Relaxed structures: Sc3Cu6Ga5

One point defect at a time was put into Sc3Cu6Ga5: Ga-on-Sc antisite (17-fold site); Cu vacancy (next to 5 Cu, 4 Ga and 2 Sc); Ga vacancy (5-fold site). The perfect cell has 28 atoms. Its lattice was held, and the atoms relaxed.

Sc3Cu6Ga5 (C2/m), relaxed in r2SCAN:
{"group": "C2/m", "cell": {"a": 12.564, "b": 8.588, "c": 4.153, "beta": 109.3}, "sites": [["Cu", "4h", 0, 0.3256, 0.5], ["Cu", "8j", 0.1289, 0.2783, 0.1288], ["Ga", "2b", 0, 0.5, 0], ["Ga", "8j", 0.1621, 0.1455, 0.662], ["Sc", "2a", 0, 0, 0], ["Sc", "4i", 0.2039, 0.5, 0.7039]]}

Sc3Cu6Ga5 (C2/m), relaxed in PBEsol:
{"group": "C2/m", "cell": {"a": 12.459, "b": 8.55, "c": 4.138, "beta": 109.4}, "sites": [["Cu", "4h", 0, 0.3274, 0.5], ["Cu", "8j", 0.1287, 0.2781, 0.1285], ["Ga", "2b", 0, 0.5, 0], ["Ga", "8j", 0.1621, 0.1454, 0.662], ["Sc", "2a", 0, 0, 0], ["Sc", "4i", 0.2042, 0.5, 0.7042]]}

A neutral Ga-on-Sc antisite (17-fold site) in Sc3Cu6Ga5 (C2/m), 28-atom cell, relaxed in r2SCAN:
28
Lattice="2.0764 4.2942 -5.929 2.0764 -4.2942 -5.929 -8.3057 0 0" pbc="T T T"
Sc -4.134 0 -11.844
Sc -0.022 0 -11.835
Ga 2.114 -1.249 -9.964
Ga 2.114 1.249 -9.964
Ga -2.123 -1.251 -9.934
Ga -2.123 1.251 -9.934
Sc 0.012 0 -8.371
Ga -4.194 0 -8.158
Cu 2.09 -1.922 -7.484
Cu 2.09 1.922 -7.484
Cu -2.083 -1.864 -7.408
Cu -2.083 1.864 -7.408
Cu -4.156 -1.478 -5.961
Ga 2.041 0 -5.992
Cu -4.156 1.478 -5.961
Cu 0.01 -1.483 -5.945
Cu 0.01 1.483 -5.945
Ga -2.033 0 -5.793
Cu -6.222 -1.828 -4.462
Cu -6.222 1.828 -4.462
Cu -2.088 -1.937 -4.375
Cu -2.088 1.937 -4.375
Sc -4.145 0 -3.516
Sc 0 0 -3.459
Ga -6.208 -1.278 -1.995
Ga -6.208 1.278 -1.995
Ga -2.09 -1.255 -1.923
Ga -2.09 1.255 -1.923

A neutral Ga-on-Sc antisite (17-fold site) in Sc3Cu6Ga5 (C2/m), 28-atom cell, relaxed in PBEsol:
28
Lattice="2.0689 4.275 -5.8758 2.0689 -4.275 -5.8758 -8.2756 0 0" pbc="T T T"
Sc -4.128 0 -11.724
Sc -0.01 0 -11.729
Ga -2.101 -1.25 -9.857
Ga 2.099 -1.246 -9.851
Ga -2.101 1.25 -9.857
Ga 2.099 1.246 -9.851
Sc 0.005 0 -8.289
Ga -4.149 0 -8.147
Cu 2.073 -1.93 -7.398
Cu 2.073 1.93 -7.398
Cu -2.074 -1.865 -7.344
Cu -2.074 1.865 -7.344
Cu 0.007 -1.479 -5.885
Cu -4.143 -1.438 -5.914
Ga 2.026 0 -5.945
Cu -4.143 1.438 -5.914
Cu 0.007 1.479 -5.885
Ga -2.022 0 -5.76
Cu -6.199 -1.824 -4.419
Cu -6.199 1.824 -4.419
Cu -2.077 -1.922 -4.347
Cu -2.077 1.922 -4.347
Sc -4.137 0 -3.477
Sc 0.005 0 -3.427
Ga -6.19 -1.266 -1.961
Ga -6.19 1.266 -1.961
Ga -2.085 -1.246 -1.912
Ga -2.085 1.246 -1.912

A neutral Cu vacancy (next to 5 Cu, 4 Ga and 2 Sc) in Sc3Cu6Ga5 (C2/m), 28-atom cell, relaxed in r2SCAN:
27
Lattice="2.0764 4.2942 -5.929 2.0764 -4.2942 -5.929 -8.3057 0 0" pbc="T T T"
Ga -2.07 1.188 -9.982
Ga 2.079 -1.219 -9.936
Ga 2.067 1.279 -9.933
Sc -0.033 -0.014 -8.354
Sc -4.129 0.047 -8.327
Cu -2.1 -1.914 -7.458
Cu 2.102 -1.873 -7.471
Cu -2.048 1.887 -7.532
Cu 2.043 1.886 -7.477
Ga -4.153 2.976 -7.418
Ga -2.099 0.025 -5.952
Sc -1.988 -4.265 -5.937
Sc 1.988 -4.265 -5.921
Cu -4.153 -1.505 -5.929
Cu 0 -1.474 -5.929
Ga -6.206 0.025 -5.906
Cu 0 1.492 -5.929
Cu -6.206 -1.914 -4.4
Cu -2.102 -1.873 -4.387
Cu -2.043 1.886 -4.381
Ga -4.153 2.976 -4.441
Cu -6.258 1.887 -4.326
Sc -4.177 0.047 -3.531
Sc 0.033 -0.014 -3.504
Ga -2.079 -1.219 -1.922
Ga -6.235 1.188 -1.876
Ga -2.067 1.279 -1.925

A neutral Cu vacancy (next to 5 Cu, 4 Ga and 2 Sc) in Sc3Cu6Ga5 (C2/m), 28-atom cell, relaxed in PBEsol:
27
Lattice="2.0689 4.275 -5.8758 2.0689 -4.275 -5.8758 -8.2756 0 0" pbc="T T T"
Ga 2.071 -1.209 -9.878
Ga -2.063 1.183 -9.862
Ga 2.06 1.275 -9.818
Sc -0.025 -0.021 -8.281
Sc -4.121 0.033 -8.243
Cu -2.092 -1.89 -7.475
Cu 2.093 -1.862 -7.433
Cu -2.04 1.884 -7.418
Cu 2.036 1.883 -7.364
Ga -4.138 2.969 -7.363
Sc -1.994 -4.188 -5.887
Sc 1.994 -4.188 -5.864
Cu -4.138 -1.53 -5.876
Cu 0 -1.471 -5.876
Ga -2.112 -0.009 -5.905
Cu 0 1.433 -5.876
Ga -6.164 -0.009 -5.846
Cu -2.036 1.883 -4.388
Ga -4.137 2.969 -4.389
Cu -6.184 -1.89 -4.277
Cu -2.093 -1.862 -4.318
Cu -6.236 1.884 -4.333
Sc -4.154 0.033 -3.509
Sc 0.025 -0.021 -3.47
Ga -2.071 -1.209 -1.874
Ga -6.212 1.183 -1.89
Ga -2.06 1.275 -1.934

A neutral Ga vacancy (5-fold site) in Sc3Cu6Ga5 (C2/m), 28-atom cell, relaxed in r2SCAN:
27
Lattice="2.0764 4.2942 -5.929 2.0764 -4.2942 -5.929 -8.3057 0 0" pbc="T T T"
Ga -2.044 1.245 -9.983
Ga -2.08 -1.279 -9.888
Ga 2.079 -1.204 -9.905
Ga 2.05 1.316 -9.84
Sc -4.138 0.041 -8.328
Sc -0.013 0.067 -8.308
Cu -2.04 1.916 -7.569
Cu 2.026 -1.93 -7.503
Cu -2.017 -1.949 -7.411
Cu 2.004 1.971 -7.414
Cu -4.184 -1.432 -5.966
Ga 2.011 -0.004 -5.958
Cu -0.048 1.734 -6.011
Sc -6.224 -4.244 -5.868
Cu 0.04 -1.589 -5.944
Ga -2.012 0.069 -5.95
Cu -4.13 1.49 -5.903
Sc -2.062 4.111 -5.901
Cu -2.073 -1.985 -4.661
Cu -6.254 1.919 -4.481
Cu -6.218 -1.88 -4.371
Cu -2.06 1.824 -4.22
Sc -4.118 -0.05 -3.518
Sc -0.019 -0.014 -3.532
Ga -6.214 1.309 -1.969
Ga -6.249 -1.2 -1.864
Ga -2.077 0.996 -1.826

A neutral Ga vacancy (5-fold site) in Sc3Cu6Ga5 (C2/m), 28-atom cell, relaxed in PBEsol:
27
Lattice="2.0689 4.275 -5.8758 2.0689 -4.275 -5.8758 -8.2756 0 0" pbc="T T T"
Sc -4.123 0.039 -11.689
Ga -2.041 1.235 -9.906
Ga -2.071 -1.275 -9.801
Ga 2.07 -1.199 -9.805
Ga 2.048 1.302 -9.759
Sc -4.119 0.046 -8.256
Sc -0.015 0.065 -8.234
Cu -2.017 1.927 -7.51
Cu 2.01 -1.935 -7.427
Cu 1.983 1.98 -7.358
Cu -2.002 -1.95 -7.347
Cu -0.051 1.739 -5.961
Cu 0.033 -1.581 -5.895
Cu -4.161 -1.406 -5.913
Ga 1.998 0.004 -5.921
Ga -1.997 0.068 -5.909
Cu -4.113 1.467 -5.853
Sc -2.067 4.108 -5.838
Cu -2.066 -1.952 -4.57
Cu -6.233 1.909 -4.437
Cu -6.196 -1.869 -4.344
Cu -2.051 1.811 -4.175
Sc -4.115 -0.048 -3.488
Sc -0.007 -0.009 -3.51
Ga -6.227 -1.2 -1.851
Ga -6.193 1.301 -1.945
Ga -2.068 0.942 -1.796
